Relaxed structures: ZnS

In ZnS, a fraction x of the S atoms was replaced by O. Every composition used one cell of 8 atoms with 4 of these sites, and the atoms and the lattice relaxed.

Zn4S3O (P-43m), relaxed in PBEsol (VASP):
{"group": "P-43m", "cell": {"a": 5.159}, "sites": [["O", "1a", 0, 0, 0], ["S", "3c", 0, 0.5, 0.5], ["Zn", "4e", 0.2284, 0.2284, 0.7716]]}

Zn4S3O (P-43m), relaxed in LDA (CP2K):
{"group": "P-43m", "cell": {"a": 5.11}, "sites": [["O", "1a", 0, 0, 0], ["S", "3c", 0, 0.5, 0.5], ["Zn", "4e", 0.2283, 0.2283, 0.7717]]}

Zn2SO (P-4m2), relaxed in PBEsol (VASP):
{"group": "P-4m2", "cell": {"a": 3.544, "c": 4.837}, "sites": [["O", "1d", 0, 0, 0.5], ["S", "1b", 0.5, 0.5, 0], ["Zn", "2g", 0, 0.5, 0.2951]]}

Zn2SO (P-4m2), relaxed in LDA (CP2K):
{"group": "P-4m2", "cell": {"a": 3.512, "c": 4.789}, "sites": [["O", "1d", 0, 0, 0.5], ["S", "1b", 0.5, 0.5, 0], ["Zn", "2g", 0, 0.5, 0.2955]]}

Zn4SO3 (P-43m), relaxed in PBEsol (VASP):
{"group": "P-43m", "cell": {"a": 4.755}, "sites": [["O", "3c", 0, 0.5, 0.5], ["S", "1a", 0, 0, 0], ["Zn", "4e", 0.271, 0.271, 0.729]]}

Zn4SO3 (P-43m), relaxed in LDA (CP2K):
{"group": "P-43m", "cell": {"a": 4.709}, "sites": [["O", "3c", 0, 0.5, 0.5], ["S", "1a", 0, 0, 0], ["Zn", "4e", 0.2716, 0.2716, 0.7284]]}
